Relaxed structures: Li2FeNi3O8

Biaxial strain was applied to Li2FeNi3O8 in the (0001) plane. Positive strain is tensile. Indices refer to the conventional cell of the ordered crystal (R-3m). On the cubic axes of the simpler crystal in which Fe and Ni aren't told apart, (0001) is of the type {111}. The atoms and the rest of the lattice relaxed, so that the only stress is the imposed one.

Li2FeNi3O8 (R-3m), spin-polarized, unstable to distortion according to a learned potential, relaxed in LDA (VASP):
{"group": "R-3m", "cell": {"a": 5.605, "c": 13.634}, "sites": [["Fe", "3b", 0, 0, 0.5], ["Li", "6c", 0, 0, 0.1233], ["Ni", "9e", 0, 0.5, 0], ["O", "6c", 0, 0, 0.2623], ["O", "18h", 0.0387, 0.5194, 0.2542]]}

Li2FeNi3O8 (R-3m), +0.75% biaxial strain in the (0001) plane, spin-polarized, relaxed in LDA (VASP):
{"group": "R-3m", "cell": {"a": 5.647, "c": 13.557}, "sites": [["Fe", "3b", 0, 0, 0.5], ["Li", "6c", 0, 0, 0.1222], ["Ni", "9e", 0, 0.5, 0], ["O", "6c", 0, 0, 0.2622], ["O", "18h", 0.04, 0.52, 0.2544]]}

Li2FeNi3O8 (R-3m), +1.5% biaxial strain in the (0001) plane, spin-polarized, relaxed in LDA (VASP):
{"group": "R-3m", "cell": {"a": 5.689, "c": 13.482}, "sites": [["Fe", "3b", 0, 0, 0.5], ["Li", "6c", 0, 0, 0.1213], ["Ni", "9e", 0, 0.5, 0], ["O", "6c", 0, 0, 0.262], ["O", "18h", 0.0413, 0.5207, 0.2545]]}

Li2FeNi3O8 (R-3m), +2.25% biaxial strain in the (0001) plane, spin-polarized, relaxed in LDA (VASP):
{"group": "R-3m", "cell": {"a": 5.731, "c": 13.413}, "sites": [["Fe", "3b", 0, 0, 0.5], ["Li", "6c", 0, 0, 0.1204], ["Ni", "9e", 0, 0.5, 0], ["O", "6c", 0, 0, 0.2619], ["O", "18h", 0.0426, 0.5213, 0.2547]]}

Li2FeNi3O8 (R-3m), +2.25% biaxial strain in the (0001) plane, other dimensions held, spin-polarized, relaxed in LDA (VASP):
{"group": "R-3m", "cell": {"a": 5.731, "c": 13.635}, "sites": [["Fe", "3b", 0, 0, 0.5], ["Li", "6c", 0, 0, 0.1222], ["Ni", "9e", 0, 0.5, 0], ["O", "6c", 0, 0, 0.2632], ["O", "18h", 0.0437, 0.5218, 0.2546]]}
